Relaxed structures: Pb4CdSTe4

Films of Pb4CdSTe4 with (11-20) faces were cut to different thicknesses. Each has the bulk's composition, and bare surfaces. Indices refer to the conventional cell of the ordered crystal (R-3m). The in-plane lattice was held at the bulk's, and all atoms relaxed.

Pb4CdSTe4 (R-3m), relaxed in HSE06:
{"group": "R-3m", "cell": {"a": 4.468, "c": 54.624}, "sites": [["Cd", "3a", 0, 0, 0], ["Pb", "6c", 0, 0, 0.1958], ["Pb", "6c", 0, 0, 0.3997], ["S", "3b", 0, 0, 0.5], ["Te", "6c", 0, 0, 0.1018], ["Te", "6c", 0, 0, 0.3031]]}

The (11-20) surface of Pb4CdSTe4 (R-3m), 4.4 Å film, relaxed in HSE06:
20
Lattice="18.3881 0.0056 0 -1.0881 7.6623 0 0 0 15.2098" pbc="T T F"
Te 1.475 2.055 6.286
Te 15.825 5.613 6.286
Te 12.378 2.871 6.486
Te 4.922 4.797 6.486
Pb 7.183 2.257 6.621
Pb 10.117 5.411 6.621
Pb 14.651 0.576 6.777
Pb 2.649 7.092 6.777
S 9.194 0.003 6.972
Cd -0.544 3.831 7.507
Cd 0 0 7.703
S 8.65 3.834 8.238
Pb 3.193 3.261 8.433
Pb 14.107 4.407 8.433
Pb 10.661 1.58 8.588
Pb 6.639 6.088 8.588
Te 5.466 0.966 8.724
Te 11.834 6.702 8.724
Te 16.369 1.782 8.923
Te 0.931 5.886 8.923

The (11-20) surface of Pb4CdSTe4 (R-3m), 4.4 Å film, relaxed in PBEsol:
20
Lattice="18.1478 -0.0002 0 -1.0762 7.579 0 0 0 15.2098" pbc="T T F"
Te 1.449 2.021 6.268
Te 15.623 5.558 6.268
Te 12.227 2.832 6.447
Te 4.845 4.747 6.447
Pb 7.077 2.253 6.657
Pb 9.994 5.326 6.657
Pb 14.477 0.534 6.794
Pb 2.594 7.045 6.794
S 9.074 0 6.901
Cd -0.538 3.789 7.509
Cd 0 0 7.701
S 8.536 3.789 8.308
Pb 3.133 3.255 8.416
Pb 13.939 4.323 8.416
Pb 10.532 1.537 8.552
Pb 6.539 6.042 8.552
Te 5.383 0.957 8.763
Te 11.688 6.621 8.763
Te 16.161 1.768 8.942
Te 0.91 5.811 8.942

The (11-20) surface of Pb4CdSTe4 (R-3m), 4.4 Å film, relaxed in r2SCAN:
20
Lattice="18.4265 0.0054 0 -1.0904 7.6787 0 0 0 15.2098" pbc="T T F"
Te 1.473 2.066 6.283
Te 15.863 5.618 6.283
Te 12.396 2.868 6.492
Te 4.94 4.816 6.492
Pb 7.205 2.254 6.602
Pb 10.131 5.43 6.602
Pb 14.682 0.575 6.773
Pb 2.654 7.109 6.773
S 9.213 0.003 6.984
Cd -0.545 3.839 7.511
Cd 0 0 7.698
S 8.668 3.842 8.226
Pb 3.199 3.27 8.437
Pb 14.137 4.415 8.437
Pb 10.676 1.591 8.607
Pb 6.66 6.094 8.607
Te 5.485 0.976 8.718
Te 11.851 6.708 8.718
Te 16.409 1.779 8.927
Te 0.928 5.905 8.927

The (11-20) surface of Pb4CdSTe4 (R-3m), 6.6 Å film, relaxed in HSE06:
30
Lattice="18.3881 0.0056 0 -1.0881 7.6623 0 0 0 17.4195" pbc="T T F"
Te 12.287 3.201 6.348
Te 5.013 4.467 6.348
Pb 14.178 1.028 6.406
Pb 3.122 6.64 6.406
Te 1.144 1.755 6.514
Te 16.157 5.913 6.514
Pb 7.512 2.08 6.707
Pb 9.788 5.588 6.707
S 9.194 0.003 6.789
Cd -0.544 3.831 6.791
Cd 0 0 8.71
Te 5.526 0.852 8.71
Pb 10.901 1.696 8.71
Te 15.918 1.91 8.71
Pb 2.928 3.051 8.71
S 8.65 3.834 8.71
Pb 14.372 4.617 8.71
Te 1.382 5.758 8.71
Pb 6.399 5.972 8.71
Te 11.774 6.816 8.71
S 9.194 0.003 10.631
Cd -0.544 3.831 10.628
Pb 7.512 2.08 10.712
Pb 9.788 5.588 10.712
Te 1.144 1.755 10.906
Te 16.157 5.913 10.906
Pb 14.178 1.028 11.014
Pb 3.122 6.64 11.014
Te 12.287 3.201 11.072
Te 5.013 4.467 11.072

The (11-20) surface of Pb4CdSTe4 (R-3m), 6.6 Å film, relaxed in PBEsol:
30
Lattice="18.1478 -0.0002 0 -1.0762 7.579 0 0 0 17.4195" pbc="T T F"
Pb 14.029 1.023 6.418
Te 12.11 3.202 6.395
Te 4.961 4.376 6.395
Pb 3.042 6.556 6.418
Te 1.143 1.711 6.527
Te 15.928 5.868 6.527
Pb 7.347 2.099 6.732
Pb 9.725 5.48 6.732
S 9.074 0 6.823
Cd -0.538 3.789 6.878
Cd 0 0 8.71
Te 5.364 0.803 8.71
Pb 10.704 1.622 8.71
Te 15.787 1.914 8.71
Pb 2.92 3.024 8.71
S 8.536 3.789 8.71
Pb 14.152 4.555 8.71
Te 1.284 5.665 8.71
Pb 6.368 5.957 8.71
Te 11.708 6.776 8.71
Cd -0.538 3.789 10.541
S 9.074 0 10.596
Pb 7.347 2.099 10.687
Pb 9.725 5.48 10.687
Te 1.143 1.711 10.892
Te 15.928 5.868 10.892
Pb 14.029 1.023 11.001
Te 12.11 3.202 11.025
Te 4.961 4.376 11.025
Pb 3.042 6.556 11.001

The (11-20) surface of Pb4CdSTe4 (R-3m), 6.6 Å film, relaxed in r2SCAN:
30
Lattice="18.4265 0.0054 0 -1.0904 7.6787 0 0 0 17.4195" pbc="T T F"
Te 12.307 3.197 6.339
Te 5.029 4.488 6.339
Pb 14.215 1.022 6.401
Pb 3.121 6.662 6.401
Te 1.149 1.764 6.508
Te 16.187 5.92 6.508
Pb 7.526 2.093 6.698
Pb 9.81 5.591 6.698
S 9.213 0.003 6.794
Cd -0.545 3.839 6.826
Cd 0 0 8.71
Te 5.539 0.854 8.71
Pb 10.913 1.691 8.71
Te 15.965 1.923 8.71
Pb 2.943 3.059 8.71
S 8.668 3.842 8.71
Pb 14.393 4.625 8.71
Te 1.371 5.761 8.71
Pb 6.423 5.993 8.71
Te 11.797 6.83 8.71
S 9.213 0.003 10.626
Cd -0.545 3.839 10.593
Pb 7.526 2.093 10.721
Pb 9.81 5.591 10.721
Te 1.149 1.764 10.912
Te 16.187 5.92 10.912
Pb 14.215 1.022 11.019
Pb 3.121 6.662 11.019
Te 12.307 3.197 11.081
Te 5.029 4.488 11.081

The (11-20) surface of Pb4CdSTe4 (R-3m), 8.8 Å film, relaxed in HSE06:
40
Lattice="18.3881 0.0056 0 -1.0881 7.6623 0 0 0 19.6293" pbc="T T F"
Te 1.428 2.047 5.985
Te 15.872 5.621 5.985
Te 12.349 2.883 6.246
Te 4.951 4.785 6.246
Pb 14.564 0.682 6.459
Pb 7.284 2.252 6.516
Pb 10.016 5.416 6.516
Pb 2.736 6.986 6.459
S 9.194 0.003 6.727
Cd -0.544 3.831 7.071
Cd 0 0 7.333
Pb 3.118 3.264 8.233
S 8.65 3.834 8.244
Pb 14.182 4.404 8.233
Pb 10.718 1.548 8.406
Pb 6.582 6.12 8.406
Te 5.413 0.924 8.49
Te 11.887 6.744 8.49
Te 16.343 1.824 8.594
Te 0.957 5.844 8.594
Te 1.501 2.013 11.036
Te 15.799 5.655 11.036
Te 12.431 2.912 11.139
Te 4.869 4.755 11.139
Pb 7.126 2.289 11.223
Pb 10.174 5.379 11.223
S 9.194 0.003 11.385
Pb 14.726 0.573 11.397
Pb 2.574 7.095 11.397
Cd -0.544 3.831 12.297
Cd 0 0 12.558
S 8.65 3.834 12.902
Pb 10.56 1.585 13.113
Pb 6.74 6.083 13.113
Pb 3.28 3.155 13.17
Pb 14.02 4.513 13.17
Te 5.495 0.954 13.383
Te 11.805 6.714 13.383
Te 16.416 1.79 13.644
Te 0.884 5.878 13.644

The (11-20) surface of Pb4CdSTe4 (R-3m), 8.8 Å film, relaxed in PBEsol:
40
Lattice="18.1478 -0.0002 0 -1.0762 7.579 0 0 0 19.6293" pbc="T T F"
Te 1.408 1.995 6.048
Te 15.663 5.584 6.048
Te 12.166 2.838 6.299
Te 4.905 4.74 6.299
Pb 14.42 0.67 6.567
Pb 2.651 6.909 6.567
S 9.074 0 6.745
Pb 7.174 2.275 6.671
Pb 9.898 5.304 6.671
Cd -0.538 3.789 7.132
Cd 0 0 7.455
Pb 3.08 3.245 8.284
Pb 13.991 4.334 8.284
Pb 10.558 1.492 8.482
S 8.536 3.789 8.478
Pb 6.514 6.086 8.482
Te 5.305 0.899 8.606
Te 11.766 6.679 8.606
Te 16.17 1.832 8.717
Te 0.901 5.747 8.717
Te 1.439 1.958 10.912
Te 15.632 5.621 10.912
Te 12.304 2.89 11.024
Te 4.767 4.689 11.024
Pb 7.052 2.297 11.147
Pb 10.02 5.282 11.147
S 9.074 0 11.152
Pb 14.529 0.545 11.345
Pb 2.542 7.034 11.345
Cd -0.538 3.789 12.175
Cd 0 0 12.497
S 8.536 3.789 12.884
Pb 10.436 1.515 12.959
Pb 6.636 6.064 12.959
Pb 3.189 3.12 13.062
Pb 13.882 4.459 13.062
Te 5.443 0.951 13.33
Te 11.628 6.628 13.33
Te 16.201 1.794 13.581
Te 0.87 5.784 13.581

The (11-20) surface of Pb4CdSTe4 (R-3m), 8.8 Å film, relaxed in r2SCAN:
40
Lattice="18.4265 0.0054 0 -1.0904 7.6787 0 0 0 19.6293" pbc="T T F"
Te 1.414 2.048 6.003
Te 15.922 5.637 6.003
Te 12.358 2.878 6.254
Te 4.978 4.806 6.254
Pb 14.599 0.697 6.465
Pb 7.31 2.261 6.521
Pb 10.026 5.423 6.521
Pb 2.737 6.987 6.465
S 9.213 0.003 6.74
Cd -0.545 3.839 7.1
Cd 0 0 7.378
Pb 3.128 3.27 8.239
Pb 14.208 4.414 8.239
S 8.668 3.842 8.277
Pb 10.73 1.547 8.434
Pb 6.606 6.137 8.434
Te 5.424 0.926 8.487
Te 11.913 6.758 8.487
Te 16.377 1.833 8.624
Te 0.959 5.851 8.624
Te 1.504 2.011 11.005
Te 15.832 5.673 11.005
Te 12.458 2.919 11.142
Te 4.878 4.765 11.142
Pb 7.151 2.297 11.195
Pb 10.185 5.387 11.195
S 9.213 0.003 11.352
Pb 14.753 0.575 11.39
Pb 2.583 7.109 11.39
Cd -0.545 3.839 12.252
Cd 0 0 12.529
S 8.668 3.842 12.889
Pb 10.572 1.584 13.108
Pb 6.765 6.1 13.108
Pb 3.282 3.148 13.165
Pb 14.054 4.536 13.165
Te 5.524 0.967 13.375
Te 11.812 6.717 13.375
Te 16.467 1.797 13.626
Te 0.869 5.887 13.626
